Crystal record: SnGe5S2Se4 (C2/m)

The starting structure is that of GeSe (Fm-3m), with 1/6 of the Ge replaced by Sn and 1/3 of the Se replaced by S in one ordered arrangement.

Method
Structure relaxed by r2SCAN in the program VASP. Relaxed separately: PBEsol (VASP) and the machine-learned potential PET-MAD-S 1.6.

Computing times, on virtual CPUs of a shared Intel Xeon server
Method | k-points | One run
r2SCAN (VASP) | 8×4×8 | not given
r2SCAN (GPAW) | 8×4×8 | 12 min on 8 CPUs
PBEsol (VASP) | 8×4×8 | not given
MS-PBEl (VASP) | 8×4×8 | not given
ωB97X (VASP) | 4×2×4 | not given
HSE06 (VASP) | 4×2×4 | not given
PET-MAD-S 1.6 | n/a | under 1 s on 1 CPU
One run is the wall time to compute the 12-atom cell from scratch, at fixed geometry with those k-points, plus any analysis of its bands, orbitals and charges, which differs between methods.

A machine-learned potential finds that this structure, once disturbed, distorts and gains at least 11 meV per atom. The formation energy's elemental references include the S8 molecule.

Structure
The crystal is monoclinic (C2/m). Its primitive cell in POSCAR format:
SnGe5S2Se4
1.0
0 3.904 0
-1.972 0 8.1297
8.8108 -1.952 -0.1303
S Ge Se Sn
2 5 4 1
Direct
0.3419 0.3901 0.6837
0.6581 0.6099 0.3163
0.1689 0.3255 0.3377
0.8311 0.6745 0.6623
0.5 0.5 0
0.1657 0.7972 0.3313
0.8343 0.2028 0.6687
0.9897 0.7328 0.9795
0.6735 0.1175 0.347
0.3265 0.8825 0.653
0.0103 0.2672 0.0205
0.5 0 0

Sn has 6 Se at 2.94 to 2.97 Å.

Properties
Formation energy (eV/atom): r2SCAN gives −0.182, PBEsol gives −0.260, PET-MAD-S 1.6 gives −0.199
Volume per atom (Å³): r2SCAN gives 23.22, PBEsol gives 21.79, PET-MAD-S 1.6 gives 23.42
Bulk modulus (GPa): PET-MAD-S 1.6 gives 38

It has no band gap in r2SCAN. ωB97X typically makes a semiconductor's gap 4.2 eV too wide. The hybrid ωB97X in the program VASP disagrees on the band gap, giving 4.00 eV.

Stability
At 0 K, PET-MAD-S 1.6 finds it unstable, with imaginary vibration at the zone centre (down to 77i cm⁻¹).